Relaxed structures: Ti4SiC

In Ti4SiC, every Ti atom was replaced by Zr or Hf. Each began in the structure of Ti4SiC, and the atoms and the lattice relaxed within its symmetry.

Ti4SiC (Imma), unstable to distortion according to a learned potential, relaxed in PBE (SIESTA):
{"group": "Imma", "cell": {"a": 6.107, "b": 6.39, "c": 9.719}, "sites": [["C", "4a", 0, 0, 0], ["Si", "4d", 0.25, 0.25, 0.75], ["Ti", "8h", 0, 0.0425, 0.2213], ["Ti", "8i", 0.234, 0.25, 0.0038]]}

Zr4SiC (Imma), relaxed in PBE (SIESTA):
{"group": "Imma", "cell": {"a": 6.839, "b": 7.142, "c": 9.919}, "sites": [["C", "4d", 0.25, 0.25, 0.75], ["Si", "4b", 0, 0, 0.5], ["Zr", "8h", 0, 0.0265, 0.7611], ["Zr", "8i", 0.2307, 0.25, 0.9829]]}

Hf4SiC (Imma), unstable to distortion according to a learned potential, relaxed in PBE (SIESTA):
{"group": "Imma", "cell": {"a": 6.766, "b": 6.987, "c": 9.763}, "sites": [["C", "4d", 0.25, 0.25, 0.75], ["Hf", "8h", 0, 0.0229, 0.7628], ["Hf", "8i", 0.2271, 0.25, 0.9852], ["Si", "4b", 0, 0, 0.5]]}

Zr4SiC (Imma), held on the lattice of Ti4SiC, relaxed in PBEsol (GPAW):
{"group": "Imma", "cell": {"a": 5.996, "b": 6.316, "c": 9.631}, "sites": [["C", "4a", 0, 0, 0], ["Si", "4d", 0.25, 0.25, 0.75], ["Zr", "8h", 0, 0.049, 0.234], ["Zr", "8i", 0.2434, 0.25, 0.4965]]}

Zr4SiC (Imma), held on the lattice of Ti4SiC, relaxed in PBE (SIESTA):
{"group": "Imma", "cell": {"a": 6.106, "b": 6.389, "c": 9.722}, "sites": [["C", "4a", 0, 0, 0], ["Si", "4d", 0.25, 0.25, 0.75], ["Zr", "8h", 0, 0.0459, 0.2346], ["Zr", "8i", 0.2451, 0.25, 0.4965]]}
